Tetragonal Ti6NbMoCo4 from first principles

Ti6NbMoCo4 was built from Ti3MoCo2 (P4/mmm) by replacing 50% of the Mo by Nb in an ordered pattern.

Method
The geometry is from r2SCAN (500 eV cutoff) under symmetry constraints. Values from the hybrid HSE06 and PBEsol follow a separate relaxation.

Computing times, on virtual CPUs of a shared AMD EPYC server
Method | k-points | One run
r2SCAN | 8×8×8 | 2.1 min on 1 CPU
PBEsol | 8×8×8 | 73 s on 1 CPU
r2SCAN (second run) | 8×8×8 | 76 s on 1 CPU
HSE06 | 8×8×8 | 76 s on 16 CPUs
One run is the wall time to compute the 12-atom cell from scratch, at fixed geometry with those k-points, plus any analysis of its bands, orbitals and charges, which differs between methods.

r2SCAN: This metal's shear constants change too much with the k-mesh or smearing to give. The properties listed below are for a state with no moment on Co. HSE06 tends to make a metal's bands too wide and its moments too large, so a GGA is often nearer to measurement. The density of states is a broadened average over interpolated bands, and can be 20% or more from the value at the Fermi level itself.

Structure
The crystal is tetragonal (I4/mmm). Its primitive cell in extended XYZ format, in Å:
12
Lattice="-3.0362 3.0362 0 -3.0362 -3.0362 0 3.0362 0 9.152" pbc="T T T"
Ti 0 0 0
Ti -3.036 0 0
Ti 0 0 2.909
Ti -3.036 0 2.909
Ti 0 0 6.243
Ti -3.036 0 6.243
Co -1.518 -1.518 1.393
Co -1.518 1.518 1.393
Co -1.518 -1.518 7.759
Co -1.518 1.518 7.759
Nb -1.518 -1.518 4.576
Mo -1.518 1.518 4.576

Stability
At 0 K, PBEsol finds no imaginary vibration at the zone centre. Its r2SCAN energy of mixing from Ti3MoCo2 and Ti3NbCo2 in the P4/mmm structure is +17 meV/atom.

Properties
Formation energy (eV/atom): r2SCAN gives −0.186, HSE06 gives −0.048, PBEsol gives −0.279
Volume per atom (Å³): r2SCAN gives 14.06, HSE06 gives 13.99, PBEsol gives 13.76
Bulk modulus (GPa): r2SCAN gives 178, PBEsol gives 183
Density of states within 0.4 eV of E_F (states/eV per atom): r2SCAN gives 0.98, HSE06 gives 0.67, PBEsol gives 1.02
Shear modulus (GPa): PBEsol gives 52

It has no band gap in r2SCAN, and the states at the Fermi level are mainly Ti d and Co d. It has none in HSE06 either.